Relaxed structures: Ge

In pure Ge, a fraction x of the Ge atoms was replaced by Sn. Every composition used one cell of 8 atoms, and the atoms and the lattice relaxed.

Sn3Ge5 (Cm), relaxed in r2SCAN (our DFT code):
{"group": "Cm", "cell": {"a": 15.796, "b": 4.24, "c": 7.347, "beta": 117.61}, "sites": [["Ge", "2a", 0.0309, 0, 0.7], ["Ge", "2a", 0.039, 0.5, 0.2027], ["Ge", "2a", 0.2185, 0.5, 0.3824], ["Ge", "2a", 0.2745, 0, 0.5962], ["Ge", "2a", 0.2817, 0.5, 0.1273], ["Sn", "2a", 0.2184, 0, 0.8877], ["Sn", "2a", 0.465, 0, 0.7986], ["Sn", "2a", 0.4718, 0.5, 0.305]]}

Sn3Ge5 (Cm), relaxed in PBEsol (our DFT code):
{"group": "Cm", "cell": {"a": 15.748, "b": 4.235, "c": 7.331, "beta": 117.62}, "sites": [["Ge", "2a", 0.0309, 0, 0.7005], ["Ge", "2a", 0.0392, 0.5, 0.2024], ["Ge", "2a", 0.2188, 0.5, 0.3827], ["Ge", "2a", 0.2739, 0, 0.5953], ["Ge", "2a", 0.282, 0.5, 0.1276], ["Sn", "2a", 0.2187, 0, 0.8882], ["Sn", "2a", 0.4644, 0, 0.7982], ["Sn", "2a", 0.4722, 0.5, 0.3052]]}

SnGe (started in P63mc), relaxed in BLYP (VASP):
{"group": "Cmc2_1", "cell": {"a": 4.49, "b": 7.777, "c": 7.396}, "sites": [["Ge", "4a", 0, 0.1666, 0.0626], ["Sn", "4a", 0, 0.1667, 0.4374]]}

Sn (P63/mmc), relaxed in BLYP (VASP):
{"group": "P6_3/mmc", "cell": {"a": 4.809, "c": 7.91}, "sites": [["Sn", "4f", "1/3", "2/3", 0.5626]]}
